Relaxed structures: Ba2GaTaO6

In Ba2GaTaO6, every Ta atom was replaced by V or Nb. Each began in the structure of Ba2GaTaO6, and the atoms and the lattice relaxed within its symmetry.

Ba2GaTaO6 (Fm-3m), relaxed in r2SCAN (our DFT code):
{"group": "Fm-3m", "cell": {"a": 8.062}, "sites": [["Ba", "8c", 0.25, 0.25, 0.25], ["Ga", "4a", 0, 0, 0], ["O", "24e", 0, 0, 0.2519], ["Ta", "4b", 0, 0, 0.5]]}

Ba2GaTaO6 (Fm-3m), relaxed in LDA (GPAW):
{"group": "Fm-3m", "cell": {"a": 7.986}, "sites": [["Ba", "8c", 0.25, 0.25, 0.25], ["Ga", "4a", 0, 0, 0], ["O", "24e", 0, 0, 0.2524], ["Ta", "4b", 0, 0, 0.5]]}

Ba2GaVO6 (Fm-3m), relaxed in r2SCAN (our DFT code):
{"group": "Fm-3m", "cell": {"a": 7.89}, "sites": [["Ba", "8c", 0.25, 0.25, 0.25], ["Ga", "4a", 0, 0, 0], ["O", "24e", 0, 0, 0.2581], ["V", "4b", 0, 0, 0.5]]}

Ba2GaVO6 (Fm-3m), relaxed in LDA (GPAW):
{"group": "Fm-3m", "cell": {"a": 7.812}, "sites": [["Ba", "8c", 0.25, 0.25, 0.25], ["Ga", "4a", 0, 0, 0], ["O", "24e", 0, 0, 0.2588], ["V", "4b", 0, 0, 0.5]]}

Ba2GaNbO6 (Fm-3m), relaxed in LDA (GPAW):
{"group": "Fm-3m", "cell": {"a": 7.975}, "sites": [["Ba", "8c", 0.25, 0.25, 0.25], ["Ga", "4a", 0, 0, 0], ["Nb", "4b", 0, 0, 0.5], ["O", "24e", 0, 0, 0.2528]]}

Ba2GaVO6 (Fm-3m), held on the lattice of Ba2GaTaO6, relaxed in r2SCAN (our DFT code):
{"group": "Fm-3m", "cell": {"a": 8.062}, "sites": [["Ba", "8c", 0.25, 0.25, 0.25], ["Ga", "4a", 0, 0, 0], ["O", "24e", 0, 0, 0.2595], ["V", "4b", 0, 0, 0.5]]}

Ba2GaVO6 (Fm-3m), held on the lattice of Ba2GaTaO6, relaxed in PBEsol (VASP):
{"group": "Fm-3m", "cell": {"a": 8.034}, "sites": [["Ba", "8c", 0.25, 0.25, 0.25], ["Ga", "4a", 0, 0, 0], ["O", "24e", 0, 0, 0.2595], ["V", "4b", 0, 0, 0.5]]}

Ba2GaVO6 (Fm-3m), held on the lattice of Ba2GaTaO6, relaxed in LDA (GPAW):
{"group": "Fm-3m", "cell": {"a": 7.987}, "sites": [["Ba", "8c", 0.25, 0.25, 0.25], ["Ga", "4a", 0, 0, 0], ["O", "24e", 0, 0, 0.2599], ["V", "4b", 0, 0, 0.5]]}
